Relaxed structures: LiNiVO4

In LiNiVO4, one Li atom in 4 was replaced by Cd, Hg or Pb. All runs used one cell of 28 atoms, in which the atoms and the lattice relaxed.

LiNiVO4 (Cmcm), spin-polarized, relaxed in PBE (VASP):
{"group": "Cmcm", "cell": {"a": 5.628, "b": 8.555, "c": 6.204}, "sites": [["Li", "4c", 0, 0.335, 0.25], ["Ni", "4a", 0, 0, 0], ["O", "8f", 0, 0.2355, 0.5285], ["O", "8g", 0.248, 0.4806, 0.75], ["V", "4c", 0, 0.3521, 0.75]]}

Cd substituting for Li in LiNiVO4 (Cmcm), 1 in 4, spin-polarized, relaxed in PBE (VASP):
{"group": "Imm2", "cell": {"a": 5.669, "b": 12.698, "c": 8.679}, "sites": [["Cd", "2b", 0, 0.5, 0.6842], ["Li", "2a", 0, 0, 0.6586], ["Li", "4d", 0, 0.2487, 0.3331], ["Ni", "4d", 0, 0.1251, 0.9962], ["Ni", "4d", 0, 0.3711, 0.0069], ["O", "4c", 0.2463, 0, 0.9724], ["O", "4c", 0.2493, 0.5, 0.9733], ["O", "4d", 0, 0.1086, 0.2337], ["O", "4d", 0, 0.133, 0.7584], ["O", "4d", 0, 0.3456, 0.7775], ["O", "4d", 0, 0.39, 0.2362], ["O", "8e", 0.2466, 0.2498, 0.5226], ["V", "2a", 0, 0, 0.3503], ["V", "2b", 0, 0.5, 0.3473], ["V", "4d", 0, 0.2426, 0.647]]}

Hg substituting for Li in LiNiVO4 (Cmcm), 1 in 4, spin-polarized, relaxed in PBE (VASP):
{"group": "Imm2", "cell": {"a": 5.672, "b": 12.707, "c": 8.721}, "sites": [["Hg", "2b", 0, 0.5, 0.6874], ["Li", "2a", 0, 0, 0.6582], ["Li", "4d", 0, 0.2487, 0.3331], ["Ni", "4d", 0, 0.1246, 0.9952], ["Ni", "4d", 0, 0.3712, 0.0085], ["O", "4c", 0.2402, 0, 0.9653], ["O", "4c", 0.2481, 0, 0.4762], ["O", "4d", 0, 0.1087, 0.2345], ["O", "4d", 0, 0.1338, 0.7566], ["O", "4d", 0, 0.344, 0.7809], ["O", "4d", 0, 0.3901, 0.236], ["O", "8e", 0.2471, 0.2502, 0.523], ["V", "2a", 0, 0, 0.3505], ["V", "2b", 0, 0.5, 0.3466], ["V", "4d", 0, 0.243, 0.6462]]}

Pb substituting for Li in LiNiVO4 (Cmcm), 1 in 4, spin-polarized, relaxed in PBE (VASP):
{"group": "Imm2", "cell": {"a": 5.669, "b": 12.983, "c": 8.769}, "sites": [["Li", "2b", 0, 0.5, 0.3454], ["Li", "4d", 0, 0.2513, 0.6659], ["Ni", "4d", 0, 0.1352, 0.9909], ["Ni", "4d", 0, 0.3761, 0.0063], ["O", "4c", 0.2492, 0.5, 0.5284], ["O", "4c", 0.2499, 0, 0.5381], ["O", "4d", 0, 0.1106, 0.7685], ["O", "4d", 0, 0.1685, 0.2117], ["O", "4d", 0, 0.3718, 0.2448], ["O", "4d", 0, 0.3936, 0.7663], ["O", "8e", 0.2463, 0.2477, 0.4725], ["Pb", "2a", 0, 0, 0.3105], ["V", "2a", 0, 0, 0.6643], ["V", "2b", 0, 0.5, 0.6495], ["V", "4d", 0, 0.2618, 0.3493]]}
